Be3HgS4 (Cmmm)

This crystal was derived from Mg3HgS4 (Cmmm; itself made from Mg3ZnO4 by substitution) by replacing Mg by Be.

The DFT code relaxed the cell in PBEsol, with the DFT code's soft PAW datasets, plane waves to 420 eV, Gaussian smearing of 0.1 eV. A copy was also relaxed with the machine-learned potential PET-OMat-S, r2SCAN and the hybrid HSE06.

Computing times, on virtual CPUs of a shared Intel Xeon server
Method | k-points | One run
PBEsol | 6×6×10 | 2.6 min on 1 CPU
r2SCAN | 6×6×10 | 74 s on 1 CPU
HSE06 | 6×6×10 | 2.4 min on 4 CPUs
PET-OMat-S | n/a | under 1 s on 1 CPU
One run is the wall time to compute the 8-atom cell from scratch, at fixed geometry with those k-points, plus any analysis of its bands, orbitals and charges, which differs between methods.

A machine-learned potential finds that this structure, once disturbed, distorts and gains at least 528 meV per atom. The formation energy's elemental references include the S8 molecule. The density of states is a broadened average over interpolated bands, and can be 20% or more from the value at the Fermi level itself.

Property | PBEsol | PET-OMat-S | r2SCAN | HSE06
Formation energy (eV/atom) | −0.334 | −0.223 | −0.332 | −0.293
Volume per atom (Å³) | 14.36 | 14.90 | 14.84 | 14.60
Density of states at E_F (states/eV per atom) | 0.09 | n/a | 0.04 | n/a
Highest phonon at Γ (cm⁻¹) | 456 | 427 | 451 | n/a

It has no band gap in PBEsol, and the states at the Fermi level are mainly S p.

At 0 K, PBEsol finds it unstable, with imaginary vibration at the zone centre (down to 306i cm⁻¹).

data_Be3HgS4
_symmetry_space_group_name_H-M 'Cmmm'
_symmetry_Int_Tables_number 65
_cell_length_a 6.963
_cell_length_b 9.73
_cell_length_c 3.391
_cell_angle_alpha 90
_cell_angle_beta 90
_cell_angle_gamma 90
loop_
_atom_site_label
_atom_site_fract_x
_atom_site_fract_y
_atom_site_fract_z
Be1 0 0.5 0
Be2 0.25 0.25 0.5
S1 0 0.2608 0
S2 0.2896 0 0.5
Hg1 0 0 0